Computed properties of In2Ga2SbTe3 (Imm2)

This crystal was built from In4SbTe3 (I4/mmm) by replacing 50% of the In by Al in an ordered pattern, then replacing Al by Ga.

How was it computed?
Structure relaxed by PBEsol in the program VASP. Also run on that structure: the hybrid HSE06 (VASP). Relaxed separately: the machine-learned potential PET-OMat-S.

Computing times, on virtual CPUs of a shared AMD EPYC server
Method | k-points | One run
PBEsol (VASP) | 8×8×8 | 2.5 min on 6 CPUs
r2SCAN (VASP) | 8×8×8 | 5.5 min on 6 CPUs
MS-PBEl (VASP) | 8×8×8 | 5.8 min on 6 CPUs
HSE06 (VASP) | 6×6×6 | 50 min on 16 CPUs
PET-OMat-S | n/a | under 1 s on 1 CPU
One run is the wall time to compute the 8-atom cell from scratch, at fixed geometry with those k-points, plus any analysis of its bands, orbitals and charges, which differs between methods. HSE06 (VASP) takes its exact exchange from every second k-point along each axis.

A machine-learned potential finds that this structure, once disturbed, distorts and gains at least 17 meV per atom. HSE06 tends to make a metal's bands too wide and its moments too large, so a GGA is often nearer to measurement. The density of states is a broadened average over interpolated bands, and can be 20% or more from the value at the Fermi level itself.

Where are the atoms?
The crystal is orthorhombic, Imm2 (No. 44), with a = 5.958 Å, b = 5.981 Å, c = 11.870 Å. Its sites are Ga 2b (1/2, 0, 0.0004), 2a (0, 0, 0.2461); In 2b (0, 1/2, 0.0000), 2a (0, 0, 0.7532); Sb 2a (0, 0, 0.0057); Te 2a (0, 0, 0.4945), 2b (1/2, 0, 0.2439), 2b (0, 1/2, 0.2562).

What does the calculation predict?
Formation energy (eV/atom): PBEsol gives −0.184, PET-OMat-S gives −0.172
Volume per atom (Å³): PBEsol gives 26.43, PET-OMat-S gives 28.22
Density of states at E_F (states/eV per atom): PBEsol gives 0.35, HSE06 gives 0.28

It has no band gap in PBEsol. It has none in HSE06 either.

What is known of its stability?
At 0 K, PET-OMat-S finds a vibration that is very soft or unstable.